Relaxed structures: Cd4ZnS3Se2

One point defect at a time was put into Cd4ZnS3Se2: Se vacancy (next to 4 Cd); Cd vacancy (site 2 of 4); H interstitial. The perfect cell has 30 atoms. Its lattice was held, and the atoms relaxed.

Cd4ZnS3Se2 (Cm), relaxed in r2SCAN:
{"group": "Cm", "cell": {"a": 13.832, "b": 4.134, "c": 10.2, "beta": 119.58}, "sites": [["Cd", "2a", 0.1026, 0.5, 0.4221], ["Cd", "2a", 0.3, 0.5, 0.1865], ["Cd", "2a", 0.3964, 0, 0.5904], ["Cd", "2a", 0.491, 0.5, 0.9941], ["S", "2a", 0.2056, 0, 0.5722], ["S", "2a", 0.2878, 0.5, 0.9286], ["S", "2a", 0.3974, 0, 0.342], ["Se", "2a", 0.0127, 0, 0.7508], ["Se", "2a", 0.1002, 0.5, 0.161], ["Zn", "2a", 0.2064, 0, 0.8021]]}

A neutral Se vacancy (next to 4 Cd) in Cd4ZnS3Se2 (Cm), 30-atom cell, relaxed in r2SCAN:
29
Lattice="-6.9162 -6.2014 0.002 -6.9162 6.2014 0.002 5.0325 0 -8.8723" pbc="T T T"
Cd -1.722 -5.648 -8.711
Cd -1.722 -2.621 -8.711
Se -1.328 -0.162 -7.549
Se -1.328 4.297 -7.549
Cd -6.154 2.067 -7.444
Cd -5.598 -2.021 -7.256
Cd 1.318 -0.046 -7.258
S -5.026 -4.134 -5.876
S -5.153 0.122 -5.932
S -5.153 4.012 -5.932
Cd -2.665 0.063 -5.269
Cd -2.665 4.071 -5.269
Cd -2.83 -4.134 -4.706
S -1.924 2.067 -3.85
S -1.915 -1.989 -3.837
S -8.831 -0.078 -3.835
Cd -6.283 -4.134 -3.611
Cd -6.25 -0.008 -3.627
Cd -6.25 4.142 -3.627
Se -5.431 -2.064 -2.175
Se -12.347 -0.003 -2.173
Se -5.472 2.067 -2.182
Zn -2.98 -1.998 -1.722
Zn -9.896 -0.069 -1.72
Zn -3.022 2.067 -1.739
S -9.304 -2.135 -0.58
S -2.388 0.068 -0.582
S -9.517 2.067 -0.626
Cd -7.034 2.067 -0.013

A neutral Se vacancy (next to 4 Cd) in Cd4ZnS3Se2 (Cm), 30-atom cell, relaxed in PBEsol:
29
Lattice="-6.8551 -6.1521 0.0003 -6.8551 6.1521 0.0003 4.986 0 -8.7987" pbc="T T T"
Cd -1.708 -5.6 -8.639
Cd -1.708 -2.603 -8.639
Se -1.315 -0.164 -7.493
Se -1.315 4.266 -7.493
Cd -6.113 2.051 -7.388
Cd -5.546 -2.004 -7.19
Cd 1.309 -0.047 -7.191
S -5.11 0.127 -5.888
S -5.11 3.974 -5.888
S -4.99 -4.101 -5.83
Cd -2.641 0.067 -5.23
Cd -2.641 4.035 -5.23
Cd -2.805 -4.101 -4.678
S -1.901 -1.969 -3.812
S -8.756 -0.081 -3.812
S -1.903 2.051 -3.82
Cd -6.221 -4.101 -3.579
Cd -6.2 -0.007 -3.606
Cd -6.2 4.109 -3.606
Se -5.388 -2.043 -2.154
Se -12.243 -0.007 -2.153
Se -5.429 2.051 -2.167
Zn -2.949 -1.983 -1.706
Zn -9.805 -0.068 -1.705
Zn -2.994 2.051 -1.722
S -9.215 -2.119 -0.569
S -2.36 0.068 -0.569
S -9.437 2.051 -0.617
Cd -6.974 2.051 -0.014

A neutral Cd vacancy (site 2 of 4) in Cd4ZnS3Se2 (Cm), 30-atom cell, relaxed in r2SCAN:
29
Lattice="-6.9162 -6.2014 0.002 -6.9162 6.2014 0.002 5.0325 0 -8.8723" pbc="T T T"
Cd -8.719 0 -8.772
Se -1.271 -3.996 -7.497
Se -1.271 3.996 -7.497
Se -1.328 0 -7.28
Cd -5.534 -1.976 -7.219
Cd 1.32 0 -7.164
Cd -5.534 1.976 -7.219
S -4.963 -4.093 -5.826
S -5.21 0 -5.761
S -4.963 4.093 -5.826
Cd -2.493 -4.235 -5.111
Cd -2.848 0 -5.084
Cd -2.493 4.235 -5.111
Cd -6.465 -4.359 -3.889
Cd -6.465 4.359 -3.889
S -2.008 -2.066 -3.763
S -8.679 0 -3.788
S -2.008 2.066 -3.763
Se -5.429 -1.216 -2.181
Se -12.442 0 -2.233
Se -5.429 1.216 -2.181
Zn -9.967 0 -1.925
Zn -3.045 -1.928 -1.638
Zn -3.045 1.928 -1.638
S -9.54 -2.1 -0.694
S -9.54 2.1 -0.694
S -2.389 0 -0.459
Cd -7.035 -1.92 -0.095
Cd -7.035 1.92 -0.095

A neutral Cd vacancy (site 2 of 4) in Cd4ZnS3Se2 (Cm), 30-atom cell, relaxed in PBEsol:
29
Lattice="-6.8551 -6.1521 0.0003 -6.8551 6.1521 0.0003 4.986 0 -8.7987" pbc="T T T"
Cd -8.655 0 -8.699
Se -1.254 -3.965 -7.431
Se -1.254 3.965 -7.431
Cd -5.477 -1.947 -7.155
Se -1.316 0 -7.229
Cd -5.477 1.947 -7.155
Cd 1.311 0 -7.095
S -4.918 -4.055 -5.783
S -4.918 4.055 -5.783
S -5.177 0 -5.677
Cd -2.474 -4.206 -5.069
Cd -2.474 4.206 -5.069
Cd -2.816 0 -5.049
Cd -6.419 -4.343 -3.866
Cd -6.419 4.343 -3.866
S -8.569 0 -3.761
S -2.002 -2.054 -3.738
S -2.002 2.054 -3.738
Se -5.398 -1.214 -2.189
Se -12.329 0 -2.209
Se -5.398 1.214 -2.189
Zn -9.865 0 -1.909
Zn -3.037 -1.917 -1.621
Zn -3.037 1.917 -1.621
S -9.451 -2.079 -0.683
S -9.451 2.079 -0.683
S -2.379 0 -0.454
Cd -6.958 -1.91 -0.105
Cd -6.958 1.91 -0.105

A neutral H interstitial in Cd4ZnS3Se2 (Cm), 30-atom cell, relaxed in r2SCAN:
31
Lattice="-6.9162 -6.2014 0.002 -6.9162 6.2014 0.002 5.0325 0 -8.8723" pbc="T T T"
Se -1.351 -4.133 -7.468
Se -1.325 -0.001 -7.487
Se -1.351 4.131 -7.468
Cd -5.656 -2.216 -7.331
Cd -5.656 2.214 -7.331
Cd 1.326 -0.001 -7.247
S -5.381 -0.001 -5.953
S -5.033 -4.145 -5.846
S -5.033 4.142 -5.846
H -4.051 -0.001 -5.717
Cd -2.6 -4.152 -5.152
Cd -2.6 4.15 -5.152
Cd -1.858 -0.001 -4.954
S -8.859 -0.001 -3.802
S -1.866 -2.162 -3.744
S -1.866 2.159 -3.744
Cd -6.22 -4.076 -3.61
Cd -6.22 4.073 -3.61
Cd -6.35 -0.001 -3.521
Se -5.439 -2.043 -2.182
Se -12.405 -0.001 -2.242
Se -5.439 2.041 -2.182
Zn -10.004 -0.001 -1.772
Zn -3.029 -2.05 -1.727
Zn -3.029 2.048 -1.727
S -9.5 -2.059 -0.665
S -9.5 2.056 -0.665
S -2.546 -0.001 -0.637
Cd -7.038 -2.085 -0.077
Cd -0.069 -0.001 -0.089
Cd -7.038 2.082 -0.077

A neutral H interstitial in Cd4ZnS3Se2 (Cm), 30-atom cell, relaxed in PBEsol:
31
Lattice="-6.8551 -6.1521 0.0003 -6.8551 6.1521 0.0003 4.986 0 -8.7987" pbc="T T T"
Se -1.339 -4.101 -7.408
Se -1.317 -0.001 -7.422
Se -1.339 4.099 -7.408
Cd -5.604 -2.193 -7.265
Cd -5.604 2.191 -7.265
Cd 1.312 -0.001 -7.177
S -5.329 -0.001 -5.915
S -4.99 -4.111 -5.797
S -4.99 4.108 -5.797
H -3.974 -0.001 -5.705
Cd -2.578 -4.122 -5.112
Cd -2.578 4.119 -5.112
Cd -1.841 -0.001 -4.906
S -8.777 -0.001 -3.779
S -1.855 -2.148 -3.715
S -1.855 2.145 -3.715
Cd -6.173 -4.044 -3.584
Cd -6.173 4.041 -3.584
Cd -6.285 -0.001 -3.512
Se -5.402 -2.026 -2.165
Se -12.301 -0.001 -2.23
Se -5.402 2.023 -2.165
Zn -9.913 -0.001 -1.76
Zn -3.006 -2.032 -1.706
Zn -3.006 2.03 -1.706
S -9.419 -2.043 -0.659
S -9.419 2.04 -0.659
S -2.527 -0.001 -0.622
Cd -6.981 -2.068 -0.074
Cd -0.071 -0.001 -0.089
Cd -6.981 2.065 -0.074
